Relaxed structures: HFeO2

In HFeO2, every Fe atom was replaced by Al, Mn or Co. Each began in the structure of HFeO2, and the atoms and the lattice relaxed within its symmetry.

HFeO2 (Pmn21), spin-polarized, relaxed in r2SCAN (our DFT code):
{"group": "Pmn2_1", "cell": {"a": 3.019, "b": 4.46, "c": 5.007}, "sites": [["Fe", "2a", 0, 0.7211, 0.0098], ["H", "2a", 0, 0.8171, 0.4893], ["O", "2a", 0, 0.5065, 0.6651], ["O", "2a", 0, 0.9944, 0.3675]]}

HMnO2 (Pmn21), spin-polarized, not the ground state, relaxed in r2SCAN (our DFT code):
{"group": "Pmn2_1", "cell": {"a": 2.884, "b": 4.47, "c": 5.27}, "sites": [["H", "2a", 0, 0.8196, 0.493], ["Mn", "2a", 0, 0.7234, 0.009], ["O", "2a", 0, 0.009, 0.3884], ["O", "2a", 0, 0.5071, 0.6413]]}

HMnO2 (Pmn21), spin-polarized, not the ground state, relaxed in PBEsol (VASP):
{"group": "Pmn2_1", "cell": {"a": 2.898, "b": 4.383, "c": 5.129}, "sites": [["H", "2a", 0, 0.7971, 0.4964], ["Mn", "2a", 0, 0.7316, 0.0088], ["O", "2a", 0, 0.5096, 0.6453], ["O", "2a", 0, 0.9974, 0.3813]]}

HCoO2 (Pnnm), relaxed in r2SCAN (our DFT code):
{"group": "Pnnm", "cell": {"a": 4.115, "b": 4.634, "c": 2.84}, "sites": [["Co", "2d", 0, 0.5, 0.5], ["H", "2b", 0, 0, 0.5], ["O", "4g", 0.2391, 0.145, 0.5]]}

HCoO2 (Pnnm), relaxed in PBEsol (VASP):
{"group": "Pnnm", "cell": {"a": 4.113, "b": 4.606, "c": 2.832}, "sites": [["Co", "2d", 0, 0.5, 0.5], ["H", "2b", 0, 0, 0.5], ["O", "4g", 0.2408, 0.1457, 0.5]]}

HCoO2 (Pmn21), held on the lattice of HFeO2, relaxed in r2SCAN (our DFT code):
{"group": "Pmn2_1", "cell": {"a": 3.018, "b": 4.461, "c": 5.007}, "sites": [["Co", "2a", 0, 0.727, 0.0147], ["H", "2a", 0, 0.8348, 0.4871], ["O", "2a", 0, 0.0143, 0.3663], ["O", "2a", 0, 0.501, 0.6637]]}

HCoO2 (Pmn21), held on the lattice of HFeO2, relaxed in PBEsol (VASP):
{"group": "Pmn2_1", "cell": {"a": 2.778, "b": 4.208, "c": 4.69}, "sites": [["Co", "2a", 0, 0.7469, 0.0096], ["H", "2a", 0, 0.7617, 0.5046], ["O", "2a", 0, 0.5134, 0.6534], ["O", "2a", 0, 0.988, 0.3642]]}
